Relaxed structures: Hf3Fe2In

One point defect at a time was put into Hf3Fe2In: Hf-on-Fe antisite; In vacancy; Hf interstitial. The perfect cell has 24 atoms. Its lattice was held, and the atoms relaxed.

Hf3Fe2In (P4/mmm), relaxed in PBEsol:
{"group": "P4/mmm", "cell": {"a": 3.042, "c": 11.057}, "sites": [["Fe", "2h", 0.5, 0.5, 0.1432], ["Hf", "1a", 0, 0, 0], ["Hf", "2g", 0, 0, 0.2859], ["In", "1d", 0.5, 0.5, 0.5]]}

A neutral Hf-on-Fe antisite in Hf3Fe2In (P4/mmm), 24-atom cell, relaxed in PBEsol:
{"group": "I4mm", "cell": {"a": 6.084, "c": 22.114}, "sites": [["Fe", "2a", 0, 0, 0.1767], ["Fe", "2a", 0, 0, 0.6778], ["Fe", "2a", 0, 0, 0.8195], ["Fe", "4b", 0, 0.5, 0.1757], ["Fe", "4b", 0, 0.5, 0.3212], ["Hf", "2a", 0, 0, 0.3271], ["Hf", "8c", 0.2371, 0.2371, 0.898], ["Hf", "8c", 0.2457, 0.2457, 0.747], ["Hf", "8c", 0.2499, 0.2499, 0.105], ["In", "2a", 0, 0, 0.004], ["In", "2a", 0, 0, 0.4973], ["In", "4b", 0, 0.5, 0.0019]]}

A neutral In vacancy in Hf3Fe2In (P4/mmm), 24-atom cell, relaxed in PBEsol:
{"group": "I4/mmm", "cell": {"a": 6.084, "c": 22.114}, "sites": [["Fe", "4e", 0, 0, 0.1782], ["Fe", "4e", 0, 0, 0.3242], ["Fe", "8g", 0, 0.5, 0.178], ["Hf", "8f", 0.25, 0.25, 0.25], ["Hf", "16m", 0.2498, 0.2498, 0.1061], ["In", "2a", 0, 0, 0], ["In", "4c", 0, 0.5, 0]]}

A neutral Hf interstitial in Hf3Fe2In (P4/mmm), 24-atom cell, spin-polarized, relaxed in PBEsol:
25
Lattice="0 6.0845 0 -6.0845 0 0 3.0422 3.0422 11.057" pbc="T T T"
Hf -0.008 3.05 0.022
Hf -3.028 6.071 0.115
Fe -1.426 4.468 1.518
Fe -4.506 1.464 1.567
Fe -1.429 1.46 1.557
Fe -4.502 4.471 1.557
Hf -2.815 5.857 2.989
Hf -2.9 2.873 3.099
Hf 0.169 5.942 3.099
Hf 0.127 2.915 3.171
In -4.113 7.155 5.076
In -4.202 4.536 5.262
In -1.494 7.244 5.262
In -1.442 4.484 5.478
Hf 0.421 2.621 6.268
Hf -3.182 3.12 7.83
Hf -0.078 6.224 7.83
Hf -3.105 6.147 7.88
Hf -0.273 3.315 8.455
Fe 1.477 7.65 9.445
Fe 1.553 4.657 9.533
Fe -1.615 7.573 9.533
Fe -1.674 4.716 9.609
Hf 0.011 6.08 11.029
Hf -3.038 9.116 11.029
